Computed properties of Au2CuSbS4 (I-42m)

Au2CuSbS4 was modelled from Ag2CuSbS4 (I-42m) by replacing Ag by Au.

Structure relaxed by r2SCAN in the program VASP. Also run on that structure: the hybrid HSE06 (VASP). Relaxed separately: PBEsol (VASP) and the machine-learned potential PET-MAD-S 1.6.

Computing times, on virtual CPUs of a shared AMD EPYC server
Method | k-points | One run
r2SCAN (VASP) | 7×7×7 | not given
r2SCAN (GPAW) | 7×7×7 | 4.3 min on 8 CPUs
PBEsol (VASP) | 7×7×7 | not given
LAK (VASP) | 7×7×7 | not given
rMS-RPBEl (VASP) | 7×7×7 | not given
HSE06 (VASP) | 6×6×6 | not given
HSE12 (VASP) | 4×4×4 | not given
PET-MAD-S 1.6 | n/a | under 1 s on 1 CPU
One run is the wall time to compute the 8-atom cell from scratch, at fixed geometry with those k-points, plus any analysis of its bands, orbitals and charges, which differs between methods. HSE06 (VASP) takes its exact exchange from every second k-point along each axis.

A machine-learned potential finds that this structure, once disturbed, distorts and gains at least 18 meV per atom. The formation energy's elemental references include the S8 molecule. HSE06 tends to make a metal's bands too wide and its moments too large, so a GGA is often nearer to measurement. The density of states is a broadened average over interpolated bands, and can be 20% or more from the value at the Fermi level itself.

data_Au2CuSbS4
_symmetry_space_group_name_H-M 'I-42m'
_symmetry_Int_Tables_number 121
_cell_length_a 5.498
_cell_length_b 5.498
_cell_length_c 11.666
_cell_angle_alpha 90
_cell_angle_beta 90
_cell_angle_gamma 90
loop_
_atom_site_label
_atom_site_fract_x
_atom_site_fract_y
_atom_site_fract_z
S1 0.264 0.264 0.3822
Cu1 0 0 0
Au1 0 0.5 0.25
Sb1 0 0 0.5

Property | r2SCAN | HSE06 | PBEsol | PET-MAD-S 1.6
Formation energy (eV/atom) | −0.057 | n/a | −0.032 | −0.061
Volume per atom (Å³) | 22.04 | n/a | 21.59 | 21.94
Density of states at E_F (states/eV per atom) | 0.26 | 0.06 | 0.46 | n/a

It has no band gap in r2SCAN, and the states at the Fermi level are mainly S p and Au d. It has none in HSE06 either.

At 0 K, PET-MAD-S 1.6 finds it unstable, with imaginary vibration at the zone centre (down to 40i cm⁻¹).